Relaxed structures: Mn

Superlattices of Mn and Cu were built with (11-20) interfaces. Each has n planes of Mn and then n of Cu, and n was varied. Each stands free: its atoms and lattice relaxed, so the two kinds of layer share one in-plane lattice. The two pure crystals are given unstrained, in the same structure.

MnCu (Pmmm), 1 + 1 superlattice, spin-polarized, unstable to distortion according to a learned potential, relaxed in PBEsol (VASP):
{"group": "Pmmm", "cell": {"a": 2.387, "b": 4.228, "c": 6.725}, "sites": [["Cu", "1a", 0, 0, 0], ["Cu", "2s", 0.5, 0, 0.3282], ["Mn", "1g", 0, 0.5, 0.5], ["Mn", "2t", 0.5, 0.5, 0.1512]]}

MnCu (Pmma), 2 + 2 superlattice, unstable to distortion according to a learned potential, relaxed in PBEsol (VASP):
{"group": "Pmma", "cell": {"a": 6.745, "b": 2.425, "c": 8.09}, "sites": [["Cu", "2e", 0.25, 0, 0.369], ["Cu", "4j", 0.0798, 0.5, 0.6292], ["Mn", "2e", 0.25, 0, 0.8859], ["Mn", "4j", 0.0861, 0.5, 0.1113]]}

Cu (P6/mmm), unstable to distortion according to a learned potential, relaxed in PBEsol (VASP):
{"group": "P6/mmm", "cell": {"a": 4.057, "c": 2.432}, "sites": [["Cu", "1a", 0, 0, 0], ["Cu", "2d", "1/3", "2/3", 0.5]]}
